Relaxed structures: PbSe

Films of PbSe with (001) faces were cut to different thicknesses. Each has the bulk's composition, and bare surfaces. The in-plane lattice was held at the bulk's, and all atoms relaxed.

The (001) surface of PbSe (Fm-3m), 9.1 Å film, relaxed in PBEsol (VASP):
6
Lattice="4.3159 0 0 0 4.3159 0 0 0 19.0976" pbc="T T F"
Se 0 0 6.554
Pb 2.158 2.158 6.619
Pb 0 0 9.549
Se 2.158 2.158 9.549
Se 0 0 12.544
Pb 2.158 2.158 12.478

The (001) surface of PbSe (Fm-3m), 12.2 Å film, relaxed in PBEsol (VASP):
8
Lattice="4.3159 0 0 0 4.3159 0 0 0 22.1464" pbc="T T F"
Se 0 0 6.547
Pb 2.158 2.158 6.626
Pb 0 0 9.429
Se 2.158 2.158 9.478
Se 0 0 12.668
Pb 2.158 2.158 12.718
Pb 0 0 15.521
Se 2.158 2.158 15.599

The (001) surface of PbSe (Fm-3m), 15.2 Å film, relaxed in PBEsol (VASP):
10
Lattice="4.3159 0 0 0 4.3159 0 0 0 25.1952" pbc="T T F"
Se 0 0 6.555
Pb 2.158 2.158 6.627
Pb 0 0 9.483
Se 2.158 2.158 9.512
Se 0 0 12.598
Pb 2.158 2.158 12.598
Pb 0 0 15.713
Se 2.158 2.158 15.683
Se 0 0 18.64
Pb 2.158 2.158 18.569

The (001) surface of PbSe (Fm-3m), 18.3 Å film, relaxed in PBEsol (VASP):
12
Lattice="4.3159 0 0 0 4.3159 0 0 0 28.244" pbc="T T F"
Se 0 0 6.542
Pb 2.158 2.158 6.619
Pb 0 0 9.445
Se 2.158 2.158 9.487
Se 0 0 12.626
Pb 2.158 2.158 12.65
Pb 0 0 15.594
Se 2.158 2.158 15.618
Se 0 0 18.757
Pb 2.158 2.158 18.799
Pb 0 0 21.625
Se 2.158 2.158 21.702
